Relaxed structures: TiV3

In TiV3, every Ti atom was replaced by Zr, Hf or Ta. Each began in the structure of TiV3, and the atoms and the lattice relaxed within its symmetry.

TiV3 (Fm-3m), relaxed in OFR2 (VASP):
{"group": "Fm-3m", "cell": {"a": 6.065}, "sites": [["Ti", "4a", 0, 0, 0], ["V", "4b", 0, 0, 0.5], ["V", "8c", 0.25, 0.25, 0.25]]}

TiV3 (Fm-3m), relaxed in LDA (CP2K):
{"group": "Fm-3m", "cell": {"a": 5.97}, "sites": [["Ti", "4a", 0, 0, 0], ["V", "4b", 0, 0, 0.5], ["V", "8c", 0.25, 0.25, 0.25]]}

ZrV3 (Fm-3m), relaxed in r2SCAN (our DFT code):
{"group": "Fm-3m", "cell": {"a": 6.271}, "sites": [["V", "4b", 0, 0, 0.5], ["V", "8c", 0.25, 0.25, 0.25], ["Zr", "4a", 0, 0, 0]]}

ZrV3 (Fm-3m), relaxed in OFR2 (VASP):
{"group": "Fm-3m", "cell": {"a": 6.242}, "sites": [["V", "4b", 0, 0, 0.5], ["V", "8c", 0.25, 0.25, 0.25], ["Zr", "4a", 0, 0, 0]]}

ZrV3 (Fm-3m), relaxed in r2SCAN+SOC (our DFT code):
{"group": "Fm-3m", "cell": {"a": 6.272}, "sites": [["V", "4b", 0, 0, 0.5], ["V", "8c", 0.25, 0.25, 0.25], ["Zr", "4a", 0, 0, 0]]}

ZrV3 (Fm-3m), relaxed in HSE06 (our DFT code):
{"group": "Fm-3m", "cell": {"a": 6.24}, "sites": [["V", "4b", 0, 0, 0.5], ["V", "8c", 0.25, 0.25, 0.25], ["Zr", "4a", 0, 0, 0]]}

ZrV3 (Fm-3m), relaxed in LDA (CP2K):
{"group": "Fm-3m", "cell": {"a": 6.147}, "sites": [["V", "4b", 0, 0, 0.5], ["V", "8c", 0.25, 0.25, 0.25], ["Zr", "4a", 0, 0, 0]]}

HfV3 (Fm-3m), unstable to distortion according to a learned potential, relaxed in OFR2 (VASP):
{"group": "Fm-3m", "cell": {"a": 6.22}, "sites": [["Hf", "4a", 0, 0, 0], ["V", "4b", 0, 0, 0.5], ["V", "8c", 0.25, 0.25, 0.25]]}

HfV3 (Fm-3m), unstable to distortion according to a learned potential, relaxed in r2SCAN+SOC (our DFT code):
{"group": "Fm-3m", "cell": {"a": 6.249}, "sites": [["Hf", "4a", 0, 0, 0], ["V", "4b", 0, 0, 0.5], ["V", "8c", 0.25, 0.25, 0.25]]}

HfV3 (Fm-3m), unstable to distortion according to a learned potential, relaxed in HSE06 (our DFT code):
{"group": "Fm-3m", "cell": {"a": 6.234}, "sites": [["Hf", "4a", 0, 0, 0], ["V", "4b", 0, 0, 0.5], ["V", "8c", 0.25, 0.25, 0.25]]}

TaV3 (Fm-3m), relaxed in r2SCAN (our DFT code):
{"group": "Fm-3m", "cell": {"a": 6.147}, "sites": [["Ta", "4a", 0, 0, 0], ["V", "4b", 0, 0, 0.5], ["V", "8c", 0.25, 0.25, 0.25]]}

TaV3 (Fm-3m), relaxed in OFR2 (VASP):
{"group": "Fm-3m", "cell": {"a": 6.123}, "sites": [["Ta", "4a", 0, 0, 0], ["V", "4b", 0, 0, 0.5], ["V", "8c", 0.25, 0.25, 0.25]]}

TaV3 (Fm-3m), relaxed in r2SCAN+SOC (our DFT code):
{"group": "Fm-3m", "cell": {"a": 6.144}, "sites": [["Ta", "4a", 0, 0, 0], ["V", "4b", 0, 0, 0.5], ["V", "8c", 0.25, 0.25, 0.25]]}

TaV3 (Fm-3m), relaxed in HSE06 (our DFT code):
{"group": "Fm-3m", "cell": {"a": 6.126}, "sites": [["Ta", "4a", 0, 0, 0], ["V", "4b", 0, 0, 0.5], ["V", "8c", 0.25, 0.25, 0.25]]}

ZrV3 (Fm-3m), held on the lattice of TiV3, relaxed in r2SCAN (our DFT code):
{"group": "Fm-3m", "cell": {"a": 6.091}, "sites": [["V", "4b", 0, 0, 0.5], ["V", "8c", 0.25, 0.25, 0.25], ["Zr", "4a", 0, 0, 0]]}

ZrV3 (Fm-3m), held on the lattice of TiV3, relaxed in PBEsol (our DFT code):
{"group": "Fm-3m", "cell": {"a": 6.035}, "sites": [["V", "4b", 0, 0, 0.5], ["V", "8c", 0.25, 0.25, 0.25], ["Zr", "4a", 0, 0, 0]]}

ZrV3 (Fm-3m), held on the lattice of TiV3, relaxed in OFR2 (VASP):
{"group": "Fm-3m", "cell": {"a": 6.064}, "sites": [["V", "4b", 0, 0, 0.5], ["V", "8c", 0.25, 0.25, 0.25], ["Zr", "4a", 0, 0, 0]]}

ZrV3 (Fm-3m), held on the lattice of TiV3, relaxed in r2SCAN+SOC (our DFT code):
{"group": "Fm-3m", "cell": {"a": 6.091}, "sites": [["V", "4b", 0, 0, 0.5], ["V", "8c", 0.25, 0.25, 0.25], ["Zr", "4a", 0, 0, 0]]}

ZrV3 (Fm-3m), held on the lattice of TiV3, relaxed in HSE06 (our DFT code):
{"group": "Fm-3m", "cell": {"a": 6.064}, "sites": [["V", "4b", 0, 0, 0.5], ["V", "8c", 0.25, 0.25, 0.25], ["Zr", "4a", 0, 0, 0]]}
